Relaxed structures: TeSe2

In TeSe2, a fraction x of the Te atoms was replaced by W. Every composition used one cell of 12 atoms with 4 of these sites, and the atoms and the lattice relaxed.

TeSe2 (R-3m), relaxed in r2SCAN+rVV10 (our DFT code):
{"group": "R-3m", "cell": {"a": 3.937, "c": 18.791}, "sites": [["Se", "6c", 0, 0, 0.2448], ["Te", "3a", 0, 0, 0]]}

TeSe2 (R-3m), relaxed in vdW-DF3-opt2 (Quantum ESPRESSO):
{"group": "R-3m", "cell": {"a": 3.959, "c": 18.521}, "sites": [["Se", "6c", 0, 0, 0.2424], ["Te", "3a", 0, 0, 0]]}

TeSe2 (R-3m), relaxed in LDA (GPAW):
{"group": "R-3m", "cell": {"a": 3.887, "c": 17.888}, "sites": [["Se", "6c", 0, 0, 0.2406], ["Te", "3a", 0, 0, 0]]}

TeSe2 (R-3m), relaxed in optB88-vdW (CP2K):
{"group": "R-3m", "cell": {"a": 4.03, "c": 18.695}, "sites": [["Se", "6c", 0, 0, 0.2424], ["Te", "3a", 0, 0, 0]]}

WTe3Se8 (R-3m), relaxed in rVV10 (our DFT code):
{"group": "R-3m", "cell": {"a": 8.07, "c": 18.021}, "sites": [["Se", "6c", 0, 0, 0.2407], ["Se", "18h", 0.0349, 0.5175, 0.7503], ["Te", "9e", 0, 0.5, 0], ["W", "3a", 0, 0, 0]]}

WTeSe4 (P2/m), relaxed in r2SCAN+rVV10 (our DFT code):
{"group": "P2/m", "cell": {"a": 6.497, "b": 3.562, "c": 7.071, "beta": 112.49}, "sites": [["Se", "2m", 0.2503, 0, 0.8027], ["Se", "2n", 0.2426, 0.5, 0.242], ["Te", "1f", 0, 0.5, 0.5], ["W", "1a", 0, 0, 0]]}

WTeSe4 (P2/m), relaxed in rVV10 (our DFT code):
{"group": "P2/m", "cell": {"a": 6.515, "b": 3.613, "c": 7.288, "beta": 113.51}, "sites": [["Se", "2m", 0.2561, 0, 0.8105], ["Se", "2n", 0.2492, 0.5, 0.2426], ["Te", "1f", 0, 0.5, 0.5], ["W", "1a", 0, 0, 0]]}

WTeSe4 (P2/m), relaxed in vdW-DF3-opt2 (Quantum ESPRESSO):
{"group": "P2/m", "cell": {"a": 6.443, "b": 3.543, "c": 7.157, "beta": 113.05}, "sites": [["Se", "2m", 0.2573, 0, 0.8099], ["Se", "2n", 0.2482, 0.5, 0.2444], ["Te", "1f", 0, 0.5, 0.5], ["W", "1a", 0, 0, 0]]}

WTeSe4 (P2/m), relaxed in LDA (GPAW):
{"group": "P2/m", "cell": {"a": 6.279, "b": 3.467, "c": 7.051, "beta": 113.43}, "sites": [["Se", "2m", 0.2622, 0, 0.8129], ["Se", "2n", 0.2514, 0.5, 0.2479], ["Te", "1f", 0, 0.5, 0.5], ["W", "1a", 0, 0, 0]]}

WTeSe4 (P2/m), relaxed in optB88-vdW (CP2K):
{"group": "P2/m", "cell": {"a": 6.553, "b": 3.611, "c": 7.286, "beta": 113.25}, "sites": [["Se", "2m", 0.2536, 0, 0.8116], ["Se", "2n", 0.2461, 0.5, 0.2386], ["Te", "1f", 0, 0.5, 0.5], ["W", "1a", 0, 0, 0]]}

W3TeSe8 (R-3m), unstable to distortion according to a learned potential, relaxed in r2SCAN+rVV10 (our DFT code):
{"group": "R-3m", "cell": {"a": 7.196, "c": 18.582}, "sites": [["Se", "6c", 0, 0, 0.2498], ["Se", "18h", 0.0146, 0.5073, 0.2499], ["Te", "3a", 0, 0, 0], ["W", "9e", 0, 0.5, 0]]}

W3TeSe8 (R-3m), unstable to distortion according to a learned potential, relaxed in rVV10 (our DFT code):
{"group": "R-3m", "cell": {"a": 7.328, "c": 18.602}, "sites": [["Se", "6c", 0, 0, 0.2515], ["Se", "18h", 0.0169, 0.5085, 0.748], ["Te", "3b", 0, 0, 0.5], ["W", "9d", 0, 0.5, 0.5]]}

WSe2 (R-3m), relaxed in rVV10 (our DFT code):
{"group": "R-3m", "cell": {"a": 3.335, "c": 19.71}, "sites": [["Se", "6c", 0, 0, 0.2454], ["W", "3a", 0, 0, 0]]}

WSe2 (R-3m), relaxed in optB88-vdW (CP2K):
{"group": "R-3m", "cell": {"a": 3.349, "c": 19.725}, "sites": [["Se", "6c", 0, 0, 0.247], ["W", "3a", 0, 0, 0]]}
